Crystal record: AlPTe4 (I222)

This crystal was derived from AlPS4 (P-42c) by relaxing it anew from a structure of space group I222, then replacing S by Te.

Method
We optimised the atoms and lattice with plane-wave PBE+D3(BJ) in VASP, keeping the symmetry.

Computing times, on virtual CPUs of a shared server
Method | k-points | One run
PBE+D3(BJ) (VASP) | 9×9×9 | not given
r2SCAN+D3(BJ) (GPAW) | 9×9×9 | 3.9 min on 8 CPUs
One run is the wall time to compute the 6-atom cell from scratch, at fixed geometry with those k-points, plus any analysis of its bands, orbitals and charges, which differs between methods.

The density of states is a broadened average over interpolated bands, and can be 20% or more from the value at the Fermi level itself. The orbitals' densities at the program's own Fermi level add up to more than the PBE+D3(BJ) density of states. Two such values in three are over 10% too low, and some by half. The formation energy's elemental references include orthorhombic P.

Structure
The crystal is orthorhombic, I222 (No. 23), with a = 6.090 Å, b = 6.348 Å, c = 9.449 Å. Its sites are Al 2d (0, 1/2, 0); P 2a (0, 0, 0); Te 8k (0.252, 0.268, 0.355).

Properties
Formation energy (eV/atom): PBE+D3(BJ) gives 0.030
Volume per atom (Å³): PBE+D3(BJ) gives 30.44
Density of states at E_F (states/eV per atom): PBE+D3(BJ) gives 0.29

It has no band gap in PBE+D3(BJ), and the states at the Fermi level are mainly Te p.

Stability
In PBE+D3(BJ) it is unstable against its elements.